Relaxed structures: LiBr

In LiBr, every Br atom was replaced by H, F or I. Each began in the structure of LiBr, and the atoms and the lattice relaxed within its symmetry.

LiBr (P63mc), relaxed in r2SCAN+D3(BJ) (VASP):
{"group": "P6_3mc", "cell": {"a": 4.117, "c": 6.626}, "sites": [["Br", "2b", "1/3", "2/3", 0.9978], ["Li", "2b", "1/3", "2/3", 0.3772]]}

LiH (P63/mmc), relaxed in PBEsol (ABINIT):
{"group": "P6_3/mmc", "cell": {"a": 3.236, "c": 4.044}, "sites": [["H", "2d", "1/3", "2/3", 0.75], ["Li", "2c", "1/3", "2/3", 0.25]]}

LiH (P63/mmc), relaxed in PBE (Quantum ESPRESSO):
{"group": "P6_3/mmc", "cell": {"a": 3.256, "c": 4.071}, "sites": [["H", "2d", "1/3", "2/3", 0.75], ["Li", "2c", "1/3", "2/3", 0.25]]}

LiI (P63mc), relaxed in r2SCAN+D3(BJ) (VASP):
{"group": "P6_3mc", "cell": {"a": 4.497, "c": 7.303}, "sites": [["I", "2b", "1/3", "2/3", 0.999], ["Li", "2b", "1/3", "2/3", 0.376]]}
